Relaxed structures from a DFT study of interstitial H in ZnTe (F-43m)

They can include metastable forms and reference structures, such as a clean host or a free molecule. Learned potentials proposed many of the starting structures, and made any amorphous part.

A periodic cell (HTe27Zn27, charge +1), relaxed in r2SCAN+rVV10:
55
Lattice="9.1221 0 -9.1221 0 9.1221 -9.1221 9.1221 9.1221 0" pbc="T T T"
Te 10.892 10.426 -16.909
Te 13.715 13.679 -16.708
Te 16.732 16.71 -16.705
H 10.106 11.531 -15.887
Te 10.67 7.585 -13.678
Te 7.608 10.606 -13.665
Te 13.726 10.646 -13.669
Te 16.75 13.679 -13.685
Te 13.702 16.717 -13.685
Te 10.708 13.726 -13.631
Zn 6.113 6.089 -12.176
Zn 6.11 12.184 -12.156
Zn 9.184 9.124 -12.147
Zn 12.192 12.137 -12.133
Zn 9.137 15.246 -12.122
Te 7.638 7.592 -10.661
Te 4.625 10.622 -10.671
Te 16.732 10.65 -10.653
Te 13.704 13.69 -10.658
Te 10.667 4.549 -10.647
Te 13.698 7.594 -10.634
Te 10.663 10.64 -10.629
Te 7.628 13.685 -10.636
Te 10.692 16.734 -10.627
Zn 3.066 6.063 -9.107
Zn 9.178 6.111 -9.142
Zn 6.141 9.12 -9.13
Zn 12.182 9.121 -9.12
Zn 15.182 12.143 -9.14
Zn 9.143 12.172 -9.116
Zn 6.099 15.21 -9.123
Te 7.591 4.583 -7.665
Te 4.621 7.571 -7.622
Te 10.656 7.604 -7.6
Te 7.628 10.638 -7.606
Te 13.69 10.639 -7.603
Te 10.661 13.677 -7.598
Zn 3.057 3.051 -6.075
Zn 0.031 6.078 -6.079
Zn 6.108 6.088 -6.067
Zn 12.191 6.114 -6.107
Zn 9.142 9.136 -6.081
Zn 15.196 9.128 -6.101
Zn 6.127 12.164 -6.083
Zn 3.184 9.025 -5.992
Zn 8.784 3.428 -5.725
Te 4.587 4.553 -4.564
Te 7.63 7.598 -4.562
Te 10.659 10.642 -4.564
Zn 3.066 0.021 -3.062
Zn 0.027 3.048 -3.05
Zn 3.077 6.078 -3.034
Zn 6.104 9.104 -3.027
Zn 3.177 3.108 -0.092
Zn 9.042 9.065 -0.055

A periodic cell (HTe27Zn27, charge -1), relaxed in r2SCAN+rVV10:
55
Lattice="9.1221 0 -9.1221 0 9.1221 -9.1221 9.1221 9.1221 0" pbc="T T T"
Te 13.776 13.648 -16.796
Te 10.645 10.675 -16.72
Te 16.727 16.758 -16.729
Zn 12.18 9.169 -15.186
Zn 12.718 14.711 -14.654
Te 16.787 13.645 -13.775
Te 10.648 7.627 -13.683
Te 7.629 10.668 -13.675
Te 13.681 10.694 -13.678
Te 13.661 16.958 -13.707
Te 10.572 13.654 -13.597
H 13.751 13.861 -13.615
Zn 14.755 14.833 -12.608
Zn 9.134 3.09 -12.158
Zn 12.162 6.095 -12.159
Zn 15.189 9.166 -12.178
Zn 9.029 9.046 -12.11
Zn 12.078 12.115 -12.085
Te 7.456 7.437 -10.79
Te 13.678 7.63 -10.651
Te 16.716 10.678 -10.651
Te 10.627 4.602 -10.628
Te 10.589 10.54 -10.604
Te 4.572 10.667 -10.616
Te 13.59 13.647 -10.576
Te 7.603 13.688 -10.642
Te 10.639 16.758 -10.641
Zn 6.136 9.046 -9.216
Zn 9.12 0.049 -9.125
Zn 6.086 3.089 -9.11
Zn 12.154 3.088 -9.13
Zn 3.021 6.123 -9.09
Zn 9.116 6.274 -9.13
Zn 9.118 12.144 -9.126
Zn 12.092 9.048 -9.038
Te 7.642 10.539 -7.654
Te 7.615 4.603 -7.62
Te 4.561 7.628 -7.596
Te 13.666 10.663 -7.641
Te 10.635 13.683 -7.609
Te 10.763 7.445 -7.484
Zn 9.21 9.046 -6.154
Zn 6.156 12.105 -6.16
Zn 6.114 0.111 -6.12
Zn 3.042 3.048 -6.081
Zn 9.114 3.09 -6.091
Zn 0.03 6.121 -6.1
Zn 6.085 6.095 -6.084
Te 4.559 4.565 -4.564
Te 7.593 7.63 -4.568
Te 10.604 10.664 -4.579
Zn 3.004 0.112 -3.011
Zn 6.08 3.053 -3.043
Zn 9.089 6.132 -3.024
Zn 6.101 6.13 -0.034

A periodic cell (HTe27Zn27, charge -2, atomic moments summing to 0.5 μB), relaxed in r2SCAN+rVV10:
55
Lattice="9.1221 0 -9.1221 0 9.1221 -9.1221 9.1221 9.1221 0" pbc="T T T"
Te 13.782 13.658 -16.794
Te 10.652 10.68 -16.715
Te 16.733 16.76 -16.733
Zn 12.183 9.169 -15.184
Zn 12.719 14.711 -14.654
Te 16.8 13.659 -13.767
Te 10.647 7.636 -13.677
Te 7.63 10.668 -13.677
Te 13.685 10.714 -13.68
Te 13.675 16.967 -13.693
Te 10.576 13.662 -13.589
H 13.729 13.792 -13.638
Zn 14.746 14.817 -12.616
Zn 9.132 3.083 -12.164
Zn 12.156 6.097 -12.159
Zn 15.179 9.167 -12.186
Zn 9.026 9.047 -12.109
Zn 12.085 12.126 -12.087
Te 7.453 7.432 -10.793
Te 10.623 4.608 -10.62
Te 13.672 7.646 -10.645
Te 10.599 10.543 -10.607
Te 4.569 10.665 -10.614
Te 16.719 10.68 -10.649
Te 7.609 13.689 -10.637
Te 13.596 13.657 -10.563
Te 10.634 16.76 -10.635
Zn 6.138 9.047 -9.219
Zn 9.117 0.046 -9.128
Zn 6.08 3.08 -9.113
Zn 12.158 3.088 -9.129
Zn 3.011 6.118 -9.091
Zn 9.121 6.282 -9.124
Zn 9.114 12.133 -9.13
Zn 12.082 9.046 -9.03
Te 7.623 4.608 -7.624
Te 4.567 7.636 -7.599
Te 7.64 10.542 -7.644
Te 13.663 10.664 -7.633
Te 10.634 13.68 -7.61
Te 10.784 7.428 -7.46
Zn 9.215 9.045 -6.162
Zn 6.158 12.123 -6.157
Zn 6.112 0.097 -6.129
Zn 9.115 3.09 -6.087
Zn 0.03 6.117 -6.11
Zn 6.085 6.097 -6.089
Zn 12.156 12.171 -6.09
Te 4.559 4.572 -4.563
Te 7.597 7.646 -4.573
Te 10.612 10.666 -4.581
Zn 2.994 0.097 -3.013
Zn 6.078 3.051 -3.044
Zn 9.076 6.126 -3.031
Zn 6.095 6.125 -0.047

A periodic cell (HTe27Zn27, atomic moments summing to 0.6 μB), relaxed in r2SCAN+rVV10:
55
Lattice="9.1221 0 -9.1221 0 9.1221 -9.1221 9.1221 9.1221 0" pbc="T T T"
Zn 15.227 15.23 -18.221
Te 11.037 10.316 -17.072
Te 13.709 13.698 -16.705
Te 16.749 16.746 -16.706
H 9.876 11.325 -15.89
Te 10.657 7.623 -13.681
Te 13.709 10.654 -13.68
Te 16.758 13.687 -13.684
Te 13.72 16.727 -13.683
Te 7.579 10.659 -13.626
Te 10.689 13.741 -13.634
Zn 6.113 6.089 -12.161
Zn 12.175 6.108 -12.156
Zn 3.065 9.119 -12.163
Zn 15.221 9.14 -12.15
Zn 9.142 9.154 -12.153
Zn 12.182 12.175 -12.153
Zn 6.086 12.174 -12.139
Zn 9.119 15.214 -12.146
Te 4.61 10.623 -10.664
Te 10.671 16.683 -10.671
Te 10.656 4.576 -10.64
Te 7.637 7.6 -10.648
Te 13.703 7.61 -10.633
Te 10.663 10.653 -10.632
Te 16.749 10.651 -10.638
Te 7.606 13.692 -10.626
Te 13.72 13.676 -10.643
Zn 6.11 3.054 -9.103
Zn 3.072 6.079 -9.126
Zn 9.147 6.104 -9.106
Zn 6.115 9.119 -9.121
Zn 12.188 9.142 -9.116
Zn 9.138 12.181 -9.116
Te 7.601 4.602 -7.602
Te 4.629 7.553 -7.611
Te 10.665 7.618 -7.596
Te 7.624 10.64 -7.602
Te 13.702 10.655 -7.594
Te 10.668 13.686 -7.599
Zn 6.104 0.037 -6.066
Zn 3.067 3.061 -6.069
Zn 0.033 6.095 -6.082
Zn 6.104 6.082 -6.057
Zn 12.184 6.113 -6.075
Zn 9.14 9.135 -6.069
Zn 6.116 12.171 -6.081
Zn 3.162 9.046 -6.045
Zn 8.977 3.235 -5.878
Te 10.671 10.641 -4.558
Te 4.576 4.571 -4.54
Te 7.614 7.613 -4.549
Zn 0.033 3.046 -3.041
Zn 3.159 3.11 -0.087
Zn 9.116 9.065 -0.067

A periodic cell (HTe27Zn27, charge +1), relaxed in r2SCAN+rVV10:
55
Lattice="9.1221 0 -9.1221 0 9.1221 -9.1221 9.1221 9.1221 0" pbc="T T T"
Zn 9.087 9.123 -18.206
Zn 15.172 15.192 -18.216
Te 10.642 10.605 -16.717
Te 13.686 13.628 -16.734
Te 16.705 16.692 -16.707
Zn 18.226 15.188 -15.184
Zn 15.169 18.21 -15.199
Te 10.819 13.423 -13.873
Te 10.621 7.57 -13.671
Te 7.562 10.595 -13.67
Te 13.682 10.594 -13.696
Te 16.709 13.656 -13.67
Te 13.665 16.688 -13.658
H 9.918 14.457 -12.883
Zn 9.104 9.094 -12.161
Zn 15.202 15.178 -12.152
Zn 12.135 6.07 -12.143
Zn 15.166 9.115 -12.137
Zn 12.236 12.043 -12.067
Zn 18.223 12.15 -12.146
Te 10.622 4.532 -10.635
Te 7.584 7.575 -10.637
Te 13.662 7.569 -10.63
Te 4.551 10.612 -10.636
Te 10.614 10.596 -10.624
Te 16.707 10.61 -10.635
Te 7.553 13.619 -10.603
Te 13.674 13.657 -10.626
Te 10.673 16.732 -10.582
Zn 9.104 6.059 -9.13
Zn 6.071 9.1 -9.119
Zn 12.146 9.093 -9.103
Zn 9.14 12.142 -9.087
Zn 15.176 12.12 -9.11
Zn 12.154 15.146 -9.075
Te 7.568 4.537 -7.611
Te 4.545 7.573 -7.599
Te 10.61 7.566 -7.593
Te 7.59 10.612 -7.603
Te 13.656 10.605 -7.588
Te 10.627 13.652 -7.569
Zn 9 2.934 -6.155
Zn 12.235 6.12 -6.159
Zn 6.028 6.027 -6.082
Zn 3.02 9.073 -6.065
Zn 9.131 9.132 -6.079
Zn 6.096 12.142 -6.067
Zn 12.152 12.132 -6.064
Te 7.54 7.604 -4.6
Te 4.525 4.536 -4.545
Te 10.62 10.62 -4.543
Zn 6.04 3.019 -3.06
Zn 12.154 9.129 -3.05
Zn 8.731 6.453 -2.653
Zn 3.021 3.02 -0.016

A periodic cell (HTe27Zn27, charge +1), relaxed in r2SCAN+rVV10:
55
Lattice="9.1221 0 -9.1221 0 9.1221 -9.1221 9.1221 9.1221 0" pbc="T T T"
Zn 12.142 12.164 -18.219
Te 10.621 10.641 -16.712
Te 13.657 13.679 -16.71
Te 16.694 16.737 -16.721
Zn 9.096 6.131 -15.183
Zn 6.081 9.134 -15.172
Zn 12.143 9.133 -15.194
Zn 15.164 12.156 -15.193
Zn 12.134 15.188 -15.184
Te 10.619 7.617 -13.673
Te 7.592 10.641 -13.672
Te 13.654 10.639 -13.672
Te 10.614 13.672 -13.671
Te 16.683 13.703 -13.709
Te 13.666 16.712 -13.691
Zn 12.138 12.168 -12.156
Zn 9.041 3.174 -12.111
Zn 6.06 6.095 -12.15
Zn 12.118 6.136 -12.132
Zn 3.097 9.028 -12.069
Zn 9.092 9.124 -12.145
Zn 15.161 9.138 -12.146
Zn 6.09 12.13 -12.131
Zn 9.091 15.171 -12.147
Te 16.724 10.642 -10.658
Te 10.64 4.574 -10.617
Te 7.58 7.592 -10.632
Te 13.658 7.614 -10.611
Te 4.541 10.635 -10.617
Te 10.615 10.64 -10.643
Te 7.566 13.673 -10.611
Te 13.662 13.677 -10.645
Te 10.593 16.696 -10.622
Zn 6.099 3.066 -9.155
Zn 9.105 0.019 -9.1
Zn 9.094 6.089 -9.108
Zn 15.172 6.091 -9.097
Zn 6.057 9.102 -9.109
Zn 12.103 9.129 -9.12
Zn 9.084 12.129 -9.129
Zn 12.153 15.212 -9.133
Te 7.581 4.552 -7.592
Te 4.527 7.587 -7.59
Te 10.62 7.586 -7.585
Te 7.563 10.628 -7.588
Te 13.703 10.621 -7.637
Te 10.568 13.712 -7.632
Zn 3.367 3.409 -6.4
Zn 9.104 3.045 -6.074
Zn 6.049 6.072 -6.088
Zn 8.97 8.991 -6.129
H 11.417 11.071 -5.593
Te 4.565 4.583 -4.479
Te 7.526 7.546 -4.517
Te 10.422 10.391 -4.387

A periodic cell (HTe27Zn27, atomic moments summing to 0.6 μB), relaxed in r2SCAN+rVV10:
55
Lattice="9.1221 0 -9.1221 0 9.1221 -9.1221 9.1221 9.1221 0" pbc="T T T"
Zn 9.128 9.131 -18.231
Te 13.766 13.666 -16.813
Te 10.646 10.645 -16.712
Te 16.724 16.707 -16.737
Zn 12.149 9.112 -15.194
Zn 15.165 18.187 -15.217
H 11.403 14.219 -14.704
Te 10.635 7.579 -13.682
Te 7.526 10.546 -13.676
Te 13.677 10.643 -13.696
Te 16.725 13.667 -13.687
Te 13.665 16.696 -13.683
Te 10.3 13.349 -13.35
Zn 9.121 3.038 -12.157
Zn 9.099 9.087 -12.159
Zn 6.067 12.133 -12.161
Zn 15.186 15.176 -12.175
Zn 12.189 12.069 -12.078
Te 13.7 7.593 -10.655
Te 10.647 4.55 -10.649
Te 7.575 7.559 -10.64
Te 4.543 10.609 -10.644
Te 10.617 10.575 -10.618
Te 16.725 10.63 -10.642
Te 7.593 13.642 -10.648
Te 13.675 13.659 -10.628
Te 10.641 16.717 -10.63
Zn 6.127 15.193 -9.173
Zn 6.085 3.029 -9.112
Zn 9.12 6.062 -9.127
Zn 6.067 9.1 -9.123
Zn 12.176 9.113 -9.14
Zn 9.118 12.145 -9.123
Zn 12.15 15.186 -9.111
Te 10.613 7.635 -7.658
Te 7.597 4.542 -7.59
Te 4.547 7.581 -7.594
Te 7.589 10.618 -7.612
Te 13.678 10.621 -7.604
Te 10.633 13.656 -7.601
Zn 12.333 6.216 -6.334
Zn 9.011 2.928 -6.089
Zn 6.07 6.067 -6.073
Zn 9.123 9.131 -6.087
Zn 6.09 12.168 -6.094
Zn 12.165 12.152 -6.083
Zn 9.118 15.197 -6.09
Te 4.558 4.537 -4.557
Te 7.594 7.6 -4.576
Te 10.636 10.634 -4.563
Zn 6.08 9.133 -3.054
Zn 12.145 9.113 -3.051
Zn 3.05 6.081 -3.04
Zn 9.047 6.137 -2.973
Zn 3.046 3.042 -0.007

A periodic cell (HTe27Zn27, atomic moments summing to 0.6 μB), relaxed in r2SCAN+rVV10:
55
Lattice="9.1221 0 -9.1221 0 9.1221 -9.1221 9.1221 9.1221 0" pbc="T T T"
Te 10.659 10.662 -16.733
Te 13.703 13.69 -16.731
Te 16.753 16.741 -16.733
Zn 6.112 9.084 -15.144
Zn 12.246 15.227 -15.146
Te 16.802 13.647 -13.76
Te 10.668 7.621 -13.691
Te 7.628 10.669 -13.691
Te 13.701 10.655 -13.684
Te 10.66 13.695 -13.685
Te 13.83 16.619 -13.561
Zn 3.123 9.079 -12.156
Zn 9.177 9.187 -12.187
Zn 6.111 12.184 -12.156
Zn 12.161 12.166 -12.173
Zn 9.145 15.221 -12.16
Zn 6.276 5.925 -11.984
H 7.331 5.007 -10.999
Te 10.654 4.586 -10.659
Te 16.734 10.675 -10.656
Te 13.712 7.615 -10.639
Te 7.673 7.72 -10.596
Te 10.683 10.647 -10.616
Te 4.58 10.663 -10.641
Te 7.629 13.692 -10.637
Te 13.629 13.653 -10.593
Te 10.654 16.742 -10.64
Zn 9.13 0.044 -9.136
Zn 6.083 3.048 -9.104
Zn 12.17 3.074 -9.134
Zn 3.026 6.113 -9.101
Zn 9.152 6.116 -9.122
Zn 12.201 9.127 -9.091
Zn 6.081 9.175 -9.09
Zn 9.145 12.178 -9.116
Zn 6.11 15.219 -9.117
Te 7.61 4.587 -7.618
Te 4.575 7.616 -7.603
Te 10.702 7.584 -7.565
Te 7.644 10.644 -7.587
Te 13.73 10.613 -7.559
Te 10.679 13.67 -7.591
Zn 3.082 3.037 -6.065
Zn 9.138 3.08 -6.103
Zn 0.05 6.108 -6.117
Zn 6.105 6.105 -6.079
Zn 9.174 9.127 -6.073
Zn 3.06 9.151 -6.09
Zn 6.091 12.164 -6.101
Te 4.59 4.575 -4.56
Te 7.627 7.614 -4.56
Te 10.714 10.607 -4.543
Zn 0.051 3.039 -3.061
Zn 3.073 6.109 -3.041
Zn 6.106 9.143 -3.04

A periodic cell (HTe27Zn27, charge -1), relaxed in r2SCAN+rVV10:
55
Lattice="9.1221 0 -9.1221 0 9.1221 -9.1221 9.1221 9.1221 0" pbc="T T T"
Te 13.646 13.718 -16.782
Te 10.572 10.643 -16.668
Te 16.718 16.785 -16.681
Zn 15.16 12.228 -15.245
Zn 9.178 6.232 -15.135
Zn 12.038 9.086 -15.133
Te 13.636 10.684 -13.738
Te 10.613 13.713 -13.736
Te 16.695 13.731 -13.731
Te 13.652 16.753 -13.734
Te 7.491 10.757 -13.593
Te 10.746 7.516 -13.527
Zn 9.113 9.142 -12.329
Zn 15.168 9.179 -12.23
Zn 12.12 12.197 -12.191
Zn 18.188 12.196 -12.213
Zn 15.174 15.245 -12.195
Te 7.572 7.653 -10.704
Te 13.684 7.697 -10.655
Te 10.579 10.669 -10.696
Te 16.681 10.663 -10.681
Te 13.639 13.718 -10.677
Te 10.597 16.765 -10.664
Te 10.539 4.521 -10.618
Te 4.466 10.593 -10.638
Te 7.638 13.781 -10.649
Zn 9.069 6.143 -9.177
Zn 6.05 9.142 -9.161
Zn 12.103 9.175 -9.177
Zn 9.105 12.215 -9.161
Zn 15.16 12.202 -9.158
Zn 9.079 0.053 -9.121
Zn 12.085 3.023 -9.105
Zn 15.211 6.188 -9.126
Zn 12.127 15.245 -9.139
Te 7.58 4.593 -7.66
Te 13.647 10.649 -7.655
Te 7.559 10.686 -7.651
Te 10.603 7.63 -7.646
Te 4.501 7.665 -7.634
Te 10.581 13.741 -7.627
Zn 6.066 6.154 -6.192
Zn 12.099 12.18 -6.178
Zn 6.093 0.107 -6.059
Zn 9.017 3.049 -6.056
Zn 12.142 6.111 -6.132
Zn 9.085 9.172 -6.13
Te 4.548 4.579 -4.778
Te 7.571 7.632 -4.617
Te 10.608 10.672 -4.602
Zn 9.125 6.136 -3.094
Zn 12.118 9.127 -3.088
Zn 5.798 3.325 -2.835
Zn 3.663 5.433 -2.456
H 4.624 4.436 -1.688

A periodic cell (HTe27Zn27, charge -1), relaxed in r2SCAN+rVV10:
55
Lattice="9.1221 0 -9.1221 0 9.1221 -9.1221 9.1221 9.1221 0" pbc="T T T"
Te 13.65 13.688 -16.751
Te 10.635 10.747 -16.73
Te 16.587 16.703 -16.704
Zn 12.138 9.187 -15.228
Zn 15.185 12.206 -15.194
Te 10.608 7.649 -13.683
Te 7.556 10.664 -13.713
Te 13.693 10.656 -13.678
Te 10.614 13.686 -13.715
Te 16.728 13.694 -13.69
Te 13.65 16.733 -13.715
Zn 12.128 6.138 -12.183
Zn 9.083 9.157 -12.177
Zn 12.171 12.199 -12.187
Zn 15.176 15.198 -12.195
Zn 15.27 9.259 -12.095
Zn 18.121 12.126 -12.107
Te 10.667 16.694 -10.775
Te 10.604 4.586 -10.694
Te 7.568 7.616 -10.673
Te 13.666 7.644 -10.684
Te 4.528 10.663 -10.685
Te 10.62 10.665 -10.677
Te 7.569 13.702 -10.673
Te 13.686 13.68 -10.648
Te 16.866 10.526 -10.501
Zn 12.132 3.091 -9.176
Zn 15.143 6.102 -9.161
Zn 6.061 9.154 -9.155
Zn 15.262 12.121 -9.239
Zn 9.086 12.169 -9.155
Zn 9.094 6.098 -9.15
Zn 12.145 9.151 -9.148
Zn 12.117 15.246 -9.131
Zn 0.657 8.439 -8.468
Te 7.55 4.587 -7.637
H 1.523 7.494 -7.583
Te 4.552 7.642 -7.638
Te 10.609 7.621 -7.634
Te 7.565 10.662 -7.623
Te 13.658 10.683 -7.649
Te 10.607 13.655 -7.643
Zn 9.065 3.09 -6.11
Zn 0.012 6.146 -6.145
Zn 6.058 6.139 -6.114
Zn 12.127 6.103 -6.115
Zn 9.096 9.15 -6.097
Zn 15.133 9.165 -6.105
Zn 12.124 12.176 -6.117
Te 4.514 4.598 -4.605
Te 7.56 7.643 -4.577
Te 10.593 10.682 -4.582
Zn 6.038 3.088 -3.081
Zn 9.081 6.1 -3.098
Zn 12.137 9.163 -3.109

A periodic cell (HTe64Zn64, charge +1), relaxed in r2SCAN+rVV10:
129
Lattice="-12.1628 0 12.1628 0 12.1628 12.1628 -12.1628 12.1628 0" pbc="T T T"
Zn -6.088 6.082 0.004
Zn -6.096 3.051 3.049
Zn -9.122 6.082 3.045
Zn -3.069 6.111 3.052
Zn -6.057 9.101 3.063
Zn -9.005 12.056 3.131
Zn -0.375 3.416 3.408
Te -4.562 4.561 4.564
Te -7.601 7.597 4.564
Te -10.643 10.627 4.572
Te -13.72 13.64 4.599
Zn -6.086 0.006 6.08
Zn -9.122 3.045 6.081
Zn -3.067 3.052 6.111
Zn -12.158 6.081 6.08
Zn -6.081 6.088 6.089
Zn -0.014 6.129 6.13
Zn -15.201 9.122 6.081
Zn -9.11 9.111 6.096
Zn -3.043 9.125 6.09
Zn -12.133 12.156 6.114
Zn -6.068 12.152 6.098
Zn -9.115 15.178 6.118
Te -7.601 4.562 7.601
Te -10.642 7.598 7.603
Te -4.559 7.601 7.605
Te -13.68 10.639 7.601
Te -7.599 10.639 7.606
Te -16.723 13.674 7.606
Te -10.642 13.681 7.623
Te -13.684 16.724 7.608
Zn -6.055 3.063 9.099
Zn -15.202 6.084 9.118
Zn -9.113 6.09 9.116
Zn -3.043 6.09 9.128
Zn -18.241 9.123 9.12
Zn -12.157 9.125 9.121
Zn -6.078 9.121 9.124
Zn -0.014 9.124 9.124
Zn -15.194 12.165 9.124
Zn -9.115 12.155 9.133
Zn -3.053 12.153 9.115
Zn -12.168 15.21 9.137
Zn -6.085 15.2 9.122
Zn -9.122 18.24 9.13
Te -10.643 4.56 10.636
Te -13.68 7.6 10.639
Te -7.6 7.601 10.644
Te -16.712 10.634 10.637
Te -10.644 10.641 10.645
Te -4.562 10.641 10.644
Te -19.716 13.664 10.601
Te -13.683 13.682 10.646
Te -7.603 13.684 10.643
Te -16.72 16.727 10.646
Te -10.642 16.724 10.647
Te -13.682 19.765 10.648
Zn -9.005 3.107 12.054
Zn -12.131 6.118 12.148
Zn -0.107 12.089 12.092
Zn -6.074 6.093 12.158
Zn -15.194 9.125 12.164
Zn -9.115 9.132 12.157
Zn -3.053 9.114 12.156
Zn -18.215 12.158 12.159
Zn -12.16 12.168 12.167
Zn -6.096 12.156 12.155
Zn -15.2 15.208 12.165
Zn -9.124 15.204 12.165
Zn -3.087 15.181 12.151
Zn -12.166 18.244 12.167
Zn -9.122 21.268 12.166
Te -22.577 13.471 13.487
Te -13.725 4.599 13.634
Te -16.725 7.604 13.676
Te -10.642 7.616 13.684
Te -19.723 10.604 13.672
Te -13.682 10.644 13.684
Te -7.603 10.641 13.686
Te -16.719 13.681 13.684
Te -10.642 13.683 13.686
Te -4.585 13.682 13.684
Te -19.756 16.726 13.692
Te -13.682 16.722 13.685
Te -7.604 16.725 13.684
Te -16.723 19.762 13.687
Te -10.642 19.761 13.685
Te -13.699 22.789 13.702
H -23.386 14.543 14.496
Zn -9.116 6.114 15.181
Zn -12.167 9.137 15.208
Zn -6.083 9.124 15.2
Zn -15.199 12.166 15.207
Zn -9.124 12.166 15.203
Zn -3.084 12.158 15.182
Zn -18.224 15.204 15.203
Zn -12.163 15.206 15.204
Zn -15.201 18.243 15.202
Zn -12.158 21.269 15.207
Te -13.684 7.604 16.726
Te -16.718 10.642 16.729
Te -10.642 10.644 16.726
Te -19.746 13.689 16.739
Te -13.682 13.683 16.724
Te -7.604 13.682 16.726
Te -16.72 16.724 16.726
Te -10.642 16.722 16.725
Te -19.763 19.763 16.725
Te -13.683 19.761 16.727
Te -16.728 22.801 16.728
Te -22.769 16.77 16.778
Zn -9.121 9.13 18.239
Zn -12.165 12.167 18.242
Zn -15.201 15.202 18.242
Zn -18.24 18.246 18.243
Te -13.682 10.644 19.766
Te -16.721 13.684 19.766
Te -10.642 13.682 19.763
Te -19.762 16.724 19.765
Te -13.683 16.724 19.763
Te -22.793 19.781 19.785
Te -16.722 19.763 19.764
Te -19.762 22.802 19.764
Zn -9.122 12.166 21.267
Zn -12.159 15.206 21.268
Te -13.698 13.696 22.792
Te -16.729 16.728 22.801
Te -19.763 19.763 22.804
Te -22.796 22.799 22.803

A periodic cell (HTe64Zn64, charge -1), relaxed in r2SCAN+rVV10:
129
Lattice="-12.1628 0 12.1628 0 12.1628 12.1628 -12.1628 12.1628 0" pbc="T T T"
Zn -6.07 6.086 0.021
Zn -9.14 9.134 0.031
Zn -3.045 0.001 3.042
Zn -9.125 6.081 3.042
Te -4.559 4.556 4.56
Te -7.602 7.601 4.564
Te -10.646 10.64 4.56
Te -13.683 13.684 4.562
Zn -6.051 0.077 6.042
Zn -6.083 6.075 6.08
Zn -0.018 6.072 6.071
Zn -15.171 9.132 6.062
Zn -9.123 9.124 6.08
Zn -3.033 9.118 6.084
Zn -12.17 12.161 6.089
Zn -15.201 15.209 6.087
Te -7.602 4.555 7.603
Te -10.64 7.601 7.601
Te -4.564 7.595 7.603
Te -13.686 10.647 7.61
Te -7.599 10.642 7.604
Te -16.697 13.691 7.612
Te -10.643 13.677 7.601
Te -13.683 16.714 7.61
Zn -15.184 6.089 9.135
Zn -9.123 6.076 9.121
Zn -12.171 9.119 9.124
Zn -6.079 9.12 9.124
Zn -0.023 9.136 9.133
Zn -9.125 12.164 9.128
Zn -18.248 15.193 9.12
Zn -12.204 15.152 9.133
Zn -15.205 18.241 9.126
Zn -9.159 0.076 9.15
Zn -15.292 12.075 9.179
Zn -9.187 18.184 9.187
Te -16.851 10.479 10.517
Te -10.643 4.555 10.644
Te -7.599 7.595 10.642
Te -10.64 10.637 10.645
Te -4.56 10.638 10.646
Te -13.714 13.622 10.639
Te -7.598 13.679 10.646
Te -16.719 16.711 10.645
Te -13.685 7.61 10.654
Te -19.754 13.688 10.669
Te -10.683 16.632 10.684
Te -13.686 19.754 10.652
Zn -15.248 9.203 12.119
Zn -18.189 12.072 12.078
Zn -12.162 0.002 12.159
Zn -15.208 3.048 12.159
Zn -12.163 6.095 12.156
Zn -9.121 9.116 12.172
Zn -12.168 12.152 12.181
Zn -6.092 12.158 12.17
Zn -21.277 15.208 12.164
Zn -15.206 15.165 12.157
Zn -9.127 15.16 12.204
Zn -18.238 18.238 12.161
Zn -12.174 18.217 12.167
Zn -15.202 21.279 12.162
Te -16.726 13.622 13.65
Te -13.685 4.565 13.681
Te -16.714 7.61 13.681
Te -10.649 7.603 13.688
Te -19.759 10.646 13.682
Te -13.676 10.611 13.69
Te -7.61 10.644 13.687
Te -10.635 13.632 13.718
Te -22.804 13.684 13.684
Te -4.564 13.684 13.682
Te -19.755 16.713 13.684
Te -13.688 16.688 13.681
Te -7.608 16.718 13.684
Te -16.712 19.753 13.68
Te -10.66 19.75 13.687
Te -13.684 22.804 13.682
Zn -12.165 3.047 15.202
Zn -15.209 6.094 15.202
Zn -9.128 6.073 15.185
Zn -18.243 9.12 15.196
Zn -6.067 9.134 15.178
Zn -21.281 12.159 15.2
Zn -15.184 12.154 15.196
Zn -18.232 15.15 15.161
Zn -12.158 15.176 15.204
Zn -6.093 15.207 15.2
Zn -15.202 18.215 15.196
Zn -12.164 21.28 15.201
Zn -12.102 9.18 15.266
Zn -9.199 12.061 15.292
Te -19.692 19.697 16.648
Te -13.681 7.604 16.717
Te -16.721 10.639 16.725
Te -13.646 13.633 16.73
Te -19.767 13.677 16.724
Te -7.62 13.687 16.69
Te -16.683 16.629 16.686
Te -22.802 16.717 16.726
Te -10.644 16.717 16.722
Te -13.679 19.75 16.706
Te -16.723 22.805 16.725
Te -10.511 10.466 16.859
Zn -12.08 12.06 18.17
Zn -18.238 12.164 18.242
Zn -15.159 15.159 18.239
Zn -9.121 15.19 18.245
Zn -18.18 18.18 18.183
Zn -12.162 18.241 18.242
Zn -21.271 15.21 18.26
Zn -20.737 20.764 18.794
Te -10.676 13.685 19.745
Te -16.643 19.704 19.691
Te -13.683 10.645 19.758
Te -16.72 13.68 19.769
Te -19.763 16.735 19.768
Te -13.683 16.719 19.761
Te -22.883 19.698 19.834
H -19.721 19.885 19.81
Te -19.767 23.01 19.76
Zn -18.694 20.865 20.837
Zn -15.2 12.158 21.28
Zn -18.256 15.213 21.276
Zn -12.164 15.206 21.271
Te -13.684 13.685 22.803
Te -16.726 16.729 22.803
Te -22.804 22.806 22.805
Te -19.839 19.704 22.888
